Relaxed structures: CoPt2Cu4

Films of CoPt2Cu4 with (100) faces were cut to different thicknesses. Each has the bulk's composition, and bare surfaces. Indices refer to the conventional cell of the ordered crystal (Immm). The in-plane lattice was held at the bulk's, and all atoms relaxed.

The (100) surface of CoPt2Cu4 (Immm), 4.0 Å film, spin-polarized, relaxed in r2SCAN:
21
Lattice="18.2771 0 0 0 3.6124 0 0 0 15.6694" pbc="T T F"
Pt 6.568 1.806 6.528
Pt 11.709 1.806 6.528
Cu 1.243 1.806 6.596
Cu 3.94 1.806 6.605
Cu 14.337 1.806 6.605
Cu 17.034 1.806 6.596
Co 9.139 1.806 6.744
Co 0 0 7.835
Pt 2.581 0 7.835
Cu 5.212 0 7.835
Cu 7.817 0 7.835
Cu 10.46 0 7.835
Cu 13.066 0 7.835
Pt 15.696 0 7.835
Co 9.139 1.806 8.925
Cu 1.243 1.806 9.073
Cu 3.94 1.806 9.065
Pt 6.568 1.806 9.141
Pt 11.709 1.806 9.141
Cu 14.337 1.806 9.065
Cu 17.034 1.806 9.073

The (100) surface of CoPt2Cu4 (Immm), 4.0 Å film, spin-polarized, relaxed in PBEsol:
21
Lattice="18.168 0 0 0 3.5885 0 0 0 15.6694" pbc="T T F"
Pt 6.544 1.794 6.524
Pt 11.624 1.794 6.524
Cu 1.232 1.794 6.61
Cu 3.928 1.794 6.606
Cu 14.24 1.794 6.606
Cu 16.936 1.794 6.61
Co 9.084 1.794 6.747
Co 0 0 7.835
Pt 2.57 0 7.835
Cu 5.205 0 7.835
Cu 7.793 0 7.835
Cu 10.375 0 7.835
Cu 12.963 0 7.835
Pt 15.598 0 7.835
Co 9.084 1.794 8.923
Cu 1.232 1.794 9.059
Cu 3.928 1.794 9.064
Pt 6.544 1.794 9.145
Pt 11.624 1.794 9.145
Cu 14.24 1.794 9.064
Cu 16.936 1.794 9.059

The (100) surface of CoPt2Cu4 (Immm), 5.3 Å film, spin-polarized, relaxed in r2SCAN:
28
Lattice="18.2771 0 0 0 3.6124 0 0 0 17.004" pbc="T T F"
Cu 1.238 1.806 6.521
Cu 17.039 1.806 6.521
Cu 3.996 1.806 6.6
Pt 6.621 1.806 6.607
Pt 11.656 1.806 6.607
Cu 14.281 1.806 6.6
Co 9.139 1.806 6.813
Co 0 0 7.742
Pt 2.596 0 7.669
Pt 15.682 0 7.669
Cu 5.238 0 7.818
Cu 13.039 0 7.818
Cu 7.856 0 7.928
Cu 10.421 0 7.928
Cu 1.283 1.806 9.076
Cu 16.994 1.806 9.076
Cu 3.901 1.806 9.186
Cu 14.376 1.806 9.186
Pt 6.543 1.806 9.335
Co 9.139 1.806 9.262
Pt 11.734 1.806 9.335
Co 0 0 10.191
Pt 2.518 0 10.397
Cu 5.143 0 10.404
Cu 13.134 0 10.404
Pt 15.76 0 10.397
Cu 7.901 0 10.483
Cu 10.376 0 10.483

The (100) surface of CoPt2Cu4 (Immm), 5.3 Å film, spin-polarized, relaxed in PBEsol:
28
Lattice="18.168 0 0 0 3.5885 0 0 0 17.004" pbc="T T F"
Cu 1.225 1.794 6.543
Cu 16.943 1.794 6.543
Cu 3.989 1.794 6.587
Pt 6.591 1.794 6.642
Pt 11.577 1.794 6.642
Cu 14.179 1.794 6.587
Co 9.084 1.794 6.941
Pt 2.594 0 7.652
Pt 15.574 0 7.652
Co 0 0 7.77
Cu 5.21 0 7.834
Cu 12.958 0 7.834
Cu 7.805 0 7.959
Cu 10.363 0 7.959
Cu 1.279 1.794 9.045
Cu 16.889 1.794 9.045
Cu 3.874 1.794 9.17
Co 9.084 1.794 9.234
Cu 14.294 1.794 9.17
Pt 6.49 1.794 9.352
Pt 11.678 1.794 9.352
Co 0 0 10.063
Pt 2.493 0 10.362
Cu 5.095 0 10.417
Cu 13.074 0 10.417
Pt 15.675 0 10.362
Cu 7.859 0 10.461
Cu 10.309 0 10.461

The (100) surface of CoPt2Cu4 (Immm), 6.7 Å film, spin-polarized, relaxed in r2SCAN:
35
Lattice="18.2771 0 0 0 3.6124 0 0 0 18.3387" pbc="T T F"
Cu 1.222 1.806 6.625
Cu 3.938 1.806 6.614
Pt 6.585 1.806 6.56
Pt 11.692 1.806 6.56
Cu 14.339 1.806 6.614
Cu 17.055 1.806 6.625
Co 9.139 1.806 6.692
Pt 2.57 0 7.748
Pt 15.707 0 7.748
Cu 5.194 0 7.783
Cu 7.887 0 7.845
Cu 10.39 0 7.845
Cu 13.083 0 7.783
Co 0 0 7.9
Cu 1.279 1.806 9.169
Cu 3.893 1.806 9.169
Pt 6.516 1.806 9.169
Co 9.139 1.806 9.169
Pt 11.761 1.806 9.169
Cu 14.385 1.806 9.169
Cu 16.998 1.806 9.169
Co 0 0 10.439
Cu 7.887 0 10.494
Cu 10.39 0 10.494
Pt 2.57 0 10.591
Cu 5.194 0 10.556
Cu 13.083 0 10.556
Pt 15.707 0 10.591
Co 9.139 1.806 11.647
Cu 1.222 1.806 11.713
Cu 3.938 1.806 11.725
Cu 14.339 1.806 11.725
Cu 17.055 1.806 11.713
Pt 6.585 1.806 11.779
Pt 11.692 1.806 11.779

The (100) surface of CoPt2Cu4 (Immm), 6.7 Å film, spin-polarized, relaxed in PBEsol:
35
Lattice="18.168 0 0 0 3.5885 0 0 0 18.3387" pbc="T T F"
Cu 3.916 1.794 6.615
Pt 6.553 1.794 6.573
Pt 11.615 1.794 6.573
Cu 14.252 1.794 6.615
Cu 1.207 1.794 6.658
Cu 16.961 1.794 6.658
Co 9.084 1.794 6.806
Pt 2.56 0 7.765
Cu 5.168 0 7.789
Cu 13 0 7.789
Pt 15.608 0 7.765
Co 0 0 7.942
Cu 7.833 0 7.863
Cu 10.335 0 7.863
Cu 1.262 1.794 9.169
Cu 3.874 1.794 9.169
Pt 6.48 1.794 9.169
Co 9.084 1.794 9.169
Pt 11.688 1.794 9.169
Cu 14.294 1.794 9.169
Cu 16.906 1.794 9.169
Co 0 0 10.397
Cu 5.168 0 10.55
Cu 7.833 0 10.476
Cu 10.335 0 10.476
Cu 13 0 10.55
Pt 2.56 0 10.574
Pt 15.608 0 10.574
Co 9.084 1.794 11.533
Cu 1.207 1.794 11.68
Cu 3.916 1.794 11.724
Cu 14.252 1.794 11.724
Cu 16.961 1.794 11.68
Pt 6.553 1.794 11.766
Pt 11.615 1.794 11.766
